Relaxed structures: Mn2B

Hydrostatic pressure was applied to Mn2B. The atoms and the lattice relaxed at each pressure.

Mn2B (I4/mcm), at 2 GPa, relaxed in r2SCAN (VASP):
{"group": "I4/mcm", "cell": {"a": 5.012, "c": 4.063}, "sites": [["B", "4a", 0, 0, 0.25], ["Mn", "8h", 0.1586, 0.3414, 0]]}

Mn2B (I4/mcm), at 2 GPa, relaxed in PBEsol (VASP):
{"group": "I4/mcm", "cell": {"a": 5.002, "c": 4.054}, "sites": [["B", "4a", 0, 0, 0.25], ["Mn", "8h", 0.1585, 0.3415, 0]]}

Mn2B (I4/mcm), at 4 GPa, relaxed in r2SCAN (VASP):
{"group": "I4/mcm", "cell": {"a": 5.004, "c": 4.055}, "sites": [["B", "4a", 0, 0, 0.25], ["Mn", "8h", 0.1586, 0.3414, 0]]}

Mn2B (I4/mcm), at 4 GPa, relaxed in PBEsol (VASP):
{"group": "I4/mcm", "cell": {"a": 4.993, "c": 4.046}, "sites": [["B", "4a", 0, 0, 0.25], ["Mn", "8h", 0.1585, 0.3415, 0]]}

Mn2B (I4/mcm), at 6 GPa, relaxed in r2SCAN (VASP):
{"group": "I4/mcm", "cell": {"a": 4.995, "c": 4.047}, "sites": [["B", "4a", 0, 0, 0.25], ["Mn", "8h", 0.1585, 0.3415, 0]]}

Mn2B (I4/mcm), at 6 GPa, relaxed in PBEsol (VASP):
{"group": "I4/mcm", "cell": {"a": 4.984, "c": 4.038}, "sites": [["B", "4a", 0, 0, 0.25], ["Mn", "8h", 0.1585, 0.3415, 0]]}

Mn2B (I4/mcm), at 8 GPa, relaxed in r2SCAN (VASP):
{"group": "I4/mcm", "cell": {"a": 4.986, "c": 4.039}, "sites": [["B", "4a", 0, 0, 0.25], ["Mn", "8h", 0.1585, 0.3415, 0]]}

Mn2B (I4/mcm), at 8 GPa, relaxed in PBEsol (VASP):
{"group": "I4/mcm", "cell": {"a": 4.976, "c": 4.03}, "sites": [["B", "4a", 0, 0, 0.25], ["Mn", "8h", 0.1585, 0.3415, 0]]}
